Relaxed structures: Ni3Tl2S2

Biaxial strain was applied to Ni3Tl2S2 in the (10-10) plane. Positive strain is tensile. Indices refer to the conventional cell of the ordered crystal (R-3m). The atoms and the rest of the lattice relaxed, so that the only stress is the imposed one.

Ni3Tl2S2 (R-3m), -3% biaxial strain in the (10-10) plane, relaxed in PBEsol (VASP):
{"group": "C2/m", "cell": {"a": 9.404, "b": 5.256, "c": 5.512, "beta": 123.94}, "sites": [["Ni", "2c", 0, 0, 0.5], ["Ni", "4e", 0.25, 0.25, 0], ["S", "4i", 0.2269, 0.5, 0.2824], ["Tl", "2a", 0, 0, 0], ["Tl", "2d", 0, 0.5, 0.5]]}

Ni3Tl2S2 (R-3m), -1.5% biaxial strain in the (10-10) plane, relaxed in PBEsol (VASP):
{"group": "C2/m", "cell": {"a": 9.528, "b": 5.337, "c": 5.523, "beta": 125.37}, "sites": [["Ni", "2c", 0, 0, 0.5], ["Ni", "4e", 0.25, 0.25, 0], ["S", "4i", 0.2261, 0.5, 0.2783], ["Tl", "2a", 0, 0, 0], ["Tl", "2d", 0, 0.5, 0.5]]}

Ni3Tl2S2 (R-3m), +1.5% biaxial strain in the (10-10) plane, relaxed in PBEsol (VASP):
{"group": "C2/m", "cell": {"a": 9.25, "b": 5.5, "c": 5.554, "beta": 123.4}, "sites": [["Ni", "2c", 0, 0, 0.5], ["Ni", "4f", 0.25, 0.25, 0.5], ["S", "4i", 0.2256, 0.5, 0.181], ["Tl", "2a", 0, 0, 0], ["Tl", "2d", 0, 0.5, 0.5]]}

Ni3Tl2S2 (R-3m), +3% biaxial strain in the (10-10) plane, relaxed in PBEsol (VASP):
{"group": "C2/m", "cell": {"a": 9.128, "b": 5.581, "c": 5.575, "beta": 122.45}, "sites": [["Ni", "2c", 0, 0, 0.5], ["Ni", "4f", 0.25, 0.25, 0.5], ["S", "4i", 0.2256, 0.5, 0.1854], ["Tl", "2a", 0, 0, 0], ["Tl", "2d", 0, 0.5, 0.5]]}

Ni3Tl2S2 (R-3m), +3% biaxial strain in the (10-10) plane, other dimensions held, relaxed in PBEsol (VASP):
{"group": "C2/m", "cell": {"a": 9.385, "b": 5.581, "c": 5.65, "beta": 123.62}, "sites": [["Ni", "2c", 0, 0, 0.5], ["Ni", "4f", 0.25, 0.25, 0.5], ["S", "4i", 0.2278, 0.5, 0.1895], ["Tl", "2a", 0, 0, 0], ["Tl", "2d", 0, 0.5, 0.5]]}
